Crystal record: HfZrI4Cl2 (Pm)

This crystal was built from ZrI2Cl (Ama2) by making a 2 + 2 superlattice of Zr and Hf (100) planes (on the ordered crystal's own axes).

Structure relaxed by r2SCAN+D3(BJ) in the program VASP. Also run on that structure: the hybrid HSE06+D3(BJ) (VASP). Relaxed separately: rev-vdW-DF2 (VASP).

Computing times, on virtual CPUs of a shared Intel Xeon server
Method | k-points | One run
r2SCAN+D3(BJ) (VASP) | 5×5×3 | not given
r2SCAN+D3(BJ) (GPAW) | 5×5×3 | 30 min on 8 CPUs
rev-vdW-DF2 (VASP) | 5×5×3 | not given
HSE06+D3(BJ) (VASP) | 3×3×1 | not given
HSEsol (VASP) | 3×3×1 | not given
One run is the wall time to compute the 16-atom cell from scratch, at fixed geometry with those k-points, plus any analysis of its bands, orbitals and charges, which differs between methods.

Spin-orbit coupling is left out of the properties listed below, though the crystal holds I. The formation energy's elemental references include the I2 molecule. The density of states is a broadened average over interpolated bands, and can be 20% or more from the value at the Fermi level itself.

Band gap (eV): r2SCAN+D3(BJ) gives 0.12, HSE06+D3(BJ) gives 0.59, rev-vdW-DF2 gives 0.00
Formation energy (eV/atom): r2SCAN+D3(BJ) gives −1.562, rev-vdW-DF2 gives −1.451
Volume per atom (Å³): r2SCAN+D3(BJ) gives 35.57, rev-vdW-DF2 gives 34.42
Density of states within 0.4 eV of E_F (states/eV per atom): rev-vdW-DF2 gives 0.50

{"space_group": "Pm (No. 6)", "abc_angstrom": [7.173, 12.645, 7.181], "angles": [90, 119.09, 90], "sites": [["Cl", "1b", 0.2672, 0.5, 0.983], ["Cl", "1a", 0.282, 0, 0.9815], ["Cl", "2c", 0.0188, 0.2567, 0.7334], ["Hf", "2c", 0.995, 0.3802, 0.9991], ["Zr", "2c", 0.0021, 0.1201, 0.9968], ["I", "1b", 0.998, 0.5, 0.3363], ["I", "1a", 0.028, 0, 0.347], ["I", "2c", 0.6649, 0.2481, 0.9949], ["I", "1b", 0.6695, 0.5, 0.6595], ["I", "1a", 0.6856, 0, 0.6411], ["I", "2c", 0.3373, 0.2545, 0.3184]]}